Relaxed structures: MgCd5S2Te4

One point defect at a time was put into MgCd5S2Te4: Mg-on-Cd antisite (site 3 of 5); Te vacancy (site 2 of 4); H interstitial. The perfect cell has 24 atoms. Its lattice was held, and the atoms relaxed.

A neutral Mg-on-Cd antisite (site 3 of 5) in MgCd5S2Te4 (P1), 24-atom cell, relaxed in r2SCAN:
24
Lattice="-0.0004 -8.8966 -0.0003 -2.5727 4.4485 7.2923 -9.0224 2.2235 -7.2982" pbc="T T T"
Cd -8.992 -2.224 -7.124
Cd -8.984 2.223 -7.125
Mg -6.47 -2.223 -3.89
Cd -6.47 -6.674 -3.794
Te -3.873 -6.671 -2.715
Te -7.725 -4.403 -2.712
Te -3.952 -2.227 -2.72
Te -7.736 -0.046 -2.716
Cd -3.655 -6.673 0.09
Cd -3.664 -2.224 0.088
Mg -7.998 -0.008 0.124
Mg -7.998 4.455 0.125
Te -5.227 -4.452 0.845
Te -5.226 0.003 0.849
S -1.18 -6.672 0.892
S -9.041 -2.225 0.888
S -1.189 -2.224 0.886
S -9.036 2.224 0.915
Cd -1.277 -2.228 3.447
Cd -1.261 -6.668 3.451
Cd -5.121 0.024 3.626
Cd -5.134 4.424 3.622
Te -2.538 -4.452 4.616
Te -2.519 0.005 4.618

A neutral Mg-on-Cd antisite (site 3 of 5) in MgCd5S2Te4 (P1), 24-atom cell, relaxed in PBEsol:
24
Lattice="-0.0021 -8.8318 -0.0017 -2.5504 4.4167 7.2175 -8.9375 2.2044 -7.2191" pbc="T T T"
Cd -8.918 -2.211 -7.054
Cd -8.909 2.204 -7.048
Mg -6.411 -2.209 -3.846
Cd -6.407 -6.629 -3.742
Te -3.828 -6.624 -2.696
Te -7.654 -4.38 -2.677
Te -3.904 -2.212 -2.683
Te -7.665 -0.042 -2.679
Cd -3.616 -6.625 0.082
Cd -3.625 -2.209 0.097
Mg -7.937 -0.011 0.139
Mg -7.935 4.423 0.14
Te -5.17 -4.422 0.829
Te -5.169 0.005 0.829
S -1.172 -6.623 0.876
S -8.979 -2.21 0.899
S -1.178 -2.208 0.874
S -8.972 2.207 0.898
Cd -1.249 -6.62 3.411
Cd -1.265 -2.21 3.41
Cd -5.073 0.027 3.581
Cd -5.08 4.387 3.582
Te -2.508 -4.42 4.566
Te -2.496 0.006 4.563

A neutral Te vacancy (site 2 of 4) in MgCd5S2Te4 (P1), 24-atom cell, relaxed in r2SCAN:
23
Lattice="-0.0004 -8.8966 -0.0003 -2.5727 4.4485 7.2923 -9.0224 2.2235 -7.2982" pbc="T T T"
Cd -8.995 2.229 -7.165
Cd -8.926 -2.221 -7.113
Cd -6.446 -6.67 -3.793
Cd -5.776 -2.192 -3.805
Te -3.734 -6.688 -2.981
Te -7.604 -4.284 -2.831
Te -7.68 -0.118 -2.787
Cd -3.549 -6.648 -0.177
Mg -7.992 -0.006 0.044
Mg -7.983 4.486 0.007
Te -5.215 -4.542 0.835
S -9.046 -2.221 0.825
Cd -3.688 -2.233 0.838
Te -5.193 0.103 0.823
S -8.942 2.249 0.825
S -1.163 -6.654 0.883
S -1.17 -2.231 1.011
Cd -1.246 -6.608 3.477
Cd -1.366 -2.274 3.619
Cd -5.626 3.703 3.648
Cd -5.489 0.557 3.659
Te -2.863 -4.542 4.572
Te -2.705 0.09 4.596

A neutral Te vacancy (site 2 of 4) in MgCd5S2Te4 (P1), 24-atom cell, relaxed in PBEsol:
23
Lattice="-0.0021 -8.8318 -0.0017 -2.5504 4.4167 7.2175 -8.9375 2.2044 -7.2191" pbc="T T T"
Cd -8.919 2.211 -7.087
Cd -8.852 -2.208 -7.04
Cd -5.711 -2.181 -3.767
Cd -6.378 -6.629 -3.733
Te -7.524 -4.25 -2.807
Te -7.603 -0.133 -2.761
Cd -3.507 -6.602 -0.19
Mg -7.92 4.453 0.018
Mg -7.93 -0.013 0.058
Te -5.157 -4.521 0.827
S -8.984 -2.209 0.842
Cd -3.656 -2.217 0.839
Te -5.135 0.111 0.814
S -8.876 2.23 0.834
S -1.154 -6.604 0.872
S -1.157 -2.215 0.996
Cd -1.234 -6.555 3.444
Cd -1.36 -2.254 3.577
Cd -5.447 0.574 3.618
Cd -5.575 3.673 3.606
Te -6.222 -2.228 4.244
Te -2.849 -4.507 4.52
Te -2.689 0.094 4.543

A neutral H interstitial in MgCd5S2Te4 (P1), 24-atom cell, relaxed in r2SCAN:
25
Lattice="-0.0004 -8.8966 -0.0003 -2.5727 4.4485 7.2923 -9.0224 2.2235 -7.2982" pbc="T T T"
Cd -9.001 -2.233 -7.184
Cd -6.396 -2.212 -3.886
Cd -6.301 -6.678 -3.684
Te -7.693 -4.441 -2.763
Te -7.739 0.001 -2.798
Te -3.73 -6.664 -2.671
Te -3.855 -2.231 -2.733
Mg -7.83 0.137 0.029
Mg -7.911 4.329 0.045
Cd -3.649 -6.569 0.124
Cd -3.765 -2.316 0.065
Cd -0.444 -0.041 0.339
H -9.92 -2.175 0.736
Te -5.14 0.033 0.805
S -9.027 2.216 0.813
S -1.245 -6.536 0.935
Te -5.287 -4.476 0.943
S -1.344 -2.408 0.892
S -8.521 -2.203 0.957
Cd -1.326 -2.272 3.422
Cd -1.267 -6.634 3.461
Cd -5.056 0.026 3.575
Cd -4.97 -4.478 3.709
Te -2.47 0.003 4.576
Te -2.424 -4.46 4.778

A neutral H interstitial in MgCd5S2Te4 (P1), 24-atom cell, relaxed in PBEsol:
25
Lattice="-0.0021 -8.8318 -0.0017 -2.5504 4.4167 7.2175 -8.9375 2.2044 -7.2191" pbc="T T T"
Cd -8.929 -2.225 -7.1
Cd -6.336 -2.189 -3.834
Cd -6.233 -6.634 -3.641
Te -7.669 0.005 -2.77
Te -7.607 -4.41 -2.732
Te -3.813 -2.215 -2.705
Te -3.682 -6.612 -2.639
Mg -7.772 0.138 0.042
Cd -3.614 -6.519 0.131
Cd -3.736 -2.309 0.067
Mg -7.855 4.295 0.061
Cd -0.466 -0.046 0.291
H -9.858 -2.156 0.712
Te -5.084 0.03 0.784
S -8.973 2.198 0.825
S -1.225 -6.508 0.919
S -1.331 -2.381 0.869
Te -5.237 -4.447 0.951
S -8.453 -2.188 0.968
Cd -1.24 -6.603 3.422
Cd -1.312 -2.237 3.375
Cd -5.011 0.029 3.527
Cd -4.912 -4.443 3.692
Te -2.45 0.004 4.533
Te -2.37 -4.427 4.715
